Relaxed structures: VPt3

Films of VPt3 with (311) faces were cut to different thicknesses. Each has the bulk's composition, and bare surfaces. The in-plane lattice was held at the bulk's, and all atoms relaxed.

The (311) surface of VPt3 (Pm-3m), 3.5 Å film, spin-polarized, relaxed in PBEsol:
12
Lattice="5.4723 0 0 -2.7362 9.0748 0 0 0 15.3334" pbc="T T F"
Pt 1.355 2.231 6.504
Pt 4.117 2.231 6.504
Pt 2.736 6.526 6.647
V 0 6.68 6.874
Pt 0 4.125 7.667
V 2.736 4.125 7.667
Pt -1.368 8.662 7.667
Pt 1.368 8.662 7.667
V 0 1.569 8.459
Pt 2.736 1.724 8.687
Pt -1.355 6.019 8.829
Pt 1.355 6.019 8.829

The (311) surface of VPt3 (Pm-3m), 3.5 Å film, spin-polarized, relaxed in r2SCAN (doubtful):
12
Lattice="5.5127 0 0 -2.7563 9.1417 0 0 0 15.3334" pbc="T T F"
Pt 1.358 2.222 6.56
Pt 4.155 2.222 6.56
Pt 2.756 6.654 6.584
V 0 6.742 6.757
Pt 0 4.155 7.667
V 2.756 4.155 7.667
Pt -1.378 8.726 7.667
Pt 1.378 8.726 7.667
V 0 1.568 8.576
Pt 2.756 1.657 8.749
Pt -1.358 6.089 8.773
Pt 1.358 6.089 8.773

The (311) surface of VPt3 (Pm-3m), 4.7 Å film, spin-polarized, relaxed in PBEsol:
16
Lattice="5.4723 0 0 -2.7362 9.0748 0 0 0 16.5001" pbc="T T F"
Pt 2.736 6.274 6.718
Pt 1.336 2.152 6.772
Pt 4.136 2.152 6.772
V 0 6.675 6.787
Pt 0 4.414 7.341
Pt -1.339 8.609 7.457
Pt 1.339 8.609 7.457
V 2.736 4.023 7.631
V 0 1.752 8.869
Pt -1.339 6.24 9.043
Pt 1.339 6.24 9.043
Pt 2.736 1.361 9.159
Pt 1.4 3.623 9.729
Pt 4.073 3.623 9.729
V 0 8.175 9.713
Pt 2.736 8.575 9.782

The (311) surface of VPt3 (Pm-3m), 4.7 Å film, spin-polarized, relaxed in r2SCAN (doubtful):
16
Lattice="5.5127 0 0 -2.7563 9.1417 0 0 0 16.5001" pbc="T T F"
Pt 1.357 2.328 6.672
Pt 4.156 2.328 6.672
Pt 2.756 6.56 6.934
V 0 6.74 6.973
Pt -1.356 8.845 7.237
Pt 1.356 8.845 7.237
Pt 0 4.447 7.512
V 2.756 4.167 7.723
V 0 1.651 8.777
Pt 2.756 1.37 8.988
Pt -1.356 6.114 9.264
Pt 1.356 6.114 9.264
V 0 8.219 9.527
Pt 2.756 8.399 9.566
Pt 1.399 3.489 9.828
Pt 4.113 3.489 9.828

The (311) surface of VPt3 (Pm-3m), 5.8 Å film, spin-polarized, relaxed in PBEsol:
20
Lattice="5.4723 0 0 -2.7362 9.0748 0 0 0 17.6668" pbc="T T F"
Pt 2.736 6.526 6.597
Pt 1.318 2.258 6.708
Pt 4.154 2.258 6.708
V 0 6.77 6.659
Pt 0 4.476 7.216
V 2.736 4.102 7.731
Pt -1.373 8.692 7.654
Pt 1.373 8.692 7.654
V 0 1.65 8.833
Pt 2.736 1.65 8.833
Pt -1.368 6.187 8.833
Pt 1.368 6.187 8.833
V 0 8.273 9.935
Pt 1.363 3.682 10.013
Pt 4.109 3.682 10.013
Pt 2.736 7.899 10.451
Pt 1.318 1.042 10.959
Pt 4.154 1.042 10.959
V 2.736 5.604 11.008
Pt 0 5.849 11.07

The (311) surface of VPt3 (Pm-3m), 5.8 Å film, spin-polarized, relaxed in r2SCAN (doubtful):
20
Lattice="5.5127 0 0 -2.7563 9.1417 0 0 0 17.6668" pbc="T T F"
Pt 2.756 6.57 6.56
V 0 6.813 6.586
Pt 1.329 2.272 6.692
Pt 4.184 2.272 6.692
Pt 0 4.491 7.225
Pt -1.371 8.755 7.619
Pt 1.371 8.755 7.619
V 2.756 4.174 7.715
V 0 1.662 8.833
Pt 2.756 1.662 8.833
Pt -1.378 6.233 8.833
Pt 1.378 6.233 8.833
Pt 1.385 3.711 10.048
Pt 4.127 3.711 10.048
V 0 8.292 9.951
Pt 2.756 7.975 10.442
Pt 1.329 1.052 10.974
Pt 4.184 1.052 10.974
V 2.756 5.653 11.081
Pt 0 5.896 11.107

The (311) surface of VPt3 (Pm-3m), 7.0 Å film, spin-polarized, relaxed in PBEsol:
24
Lattice="5.4723 0 0 -2.7362 9.0748 0 0 0 18.8335" pbc="T T F"
Pt 2.736 6.453 6.662
V 0 6.666 6.71
Pt 1.327 2.226 6.765
Pt 4.145 2.226 6.765
Pt 0 4.417 7.438
V 2.736 4.183 7.529
Pt -1.339 8.647 7.539
Pt 1.339 8.647 7.539
Pt 2.736 1.472 8.928
V 0 1.622 8.864
Pt -1.359 6.24 9.002
Pt 1.359 6.24 9.002
Pt 1.359 3.66 9.832
Pt 4.113 3.66 9.832
Pt 2.736 8.428 9.906
V 0 8.277 9.97
Pt 1.339 1.253 11.294
Pt 4.133 1.253 11.294
V 2.736 5.717 11.304
Pt 0 5.483 11.396
V 0 3.234 12.123
Pt -1.327 7.674 12.068
Pt 1.327 7.674 12.068
Pt 2.736 3.447 12.172

The (311) surface of VPt3 (Pm-3m), 7.0 Å film, spin-polarized, relaxed in r2SCAN (doubtful):
24
Lattice="5.5127 0 0 -2.7563 9.1417 0 0 0 18.8335" pbc="T T F"
Pt 2.756 6.526 6.613
V 0 6.704 6.634
Pt 1.338 2.231 6.769
Pt 4.175 2.231 6.769
Pt 0 4.443 7.426
V 2.756 4.244 7.515
Pt -1.346 8.704 7.515
Pt 1.346 8.704 7.515
Pt 2.756 1.472 8.937
V 0 1.659 8.888
Pt -1.373 6.284 8.995
Pt 1.373 6.284 8.995
Pt 1.373 3.689 9.839
Pt 4.14 3.689 9.839
V 0 8.314 9.946
Pt 2.756 8.501 9.896
Pt 1.346 1.269 11.318
Pt 4.166 1.269 11.318
V 2.756 5.729 11.319
Pt 0 5.529 11.408
Pt -1.338 7.742 12.065
Pt 1.338 7.742 12.065
V 0 3.269 12.2
Pt 2.756 3.447 12.221
